Relaxed structures: Sc2In

Biaxial strain was applied to Sc2In in the (11-20) plane. Positive strain is tensile. The atoms and the rest of the lattice relaxed, so that the only stress is the imposed one.

Sc2In (P63/mmc), -0.5% biaxial strain in the (11-20) plane, relaxed in PBEsol (VASP):
{"group": "Cmcm", "cell": {"a": 5.009, "b": 8.603, "c": 6.17}, "sites": [["In", "4c", 0, 0.3324, 0.75], ["Sc", "4a", 0, 0, 0], ["Sc", "4c", 0, 0.3334, 0.25]]}

Sc2In (P63/mmc), +0.5% biaxial strain in the (11-20) plane, relaxed in PBEsol (VASP):
{"group": "Cmcm", "cell": {"a": 4.974, "b": 8.689, "c": 6.232}, "sites": [["In", "4c", 0, 0.3343, 0.25], ["Sc", "4a", 0, 0, 0], ["Sc", "4c", 0, 0.3332, 0.75]]}

Sc2In (P63/mmc), +1% biaxial strain in the (11-20) plane, relaxed in PBEsol (VASP):
{"group": "Cmcm", "cell": {"a": 4.956, "b": 8.732, "c": 6.263}, "sites": [["In", "4c", 0, 0.3353, 0.25], ["Sc", "4a", 0, 0, 0], ["Sc", "4c", 0, 0.3331, 0.75]]}

Sc2In (P63/mmc), +1% biaxial strain in the (11-20) plane, other dimensions held, relaxed in PBEsol (VASP):
{"group": "Cmcm", "cell": {"a": 4.992, "b": 8.732, "c": 6.263}, "sites": [["In", "4c", 0, 0.3344, 0.25], ["Sc", "4a", 0, 0, 0], ["Sc", "4c", 0, 0.3332, 0.75]]}
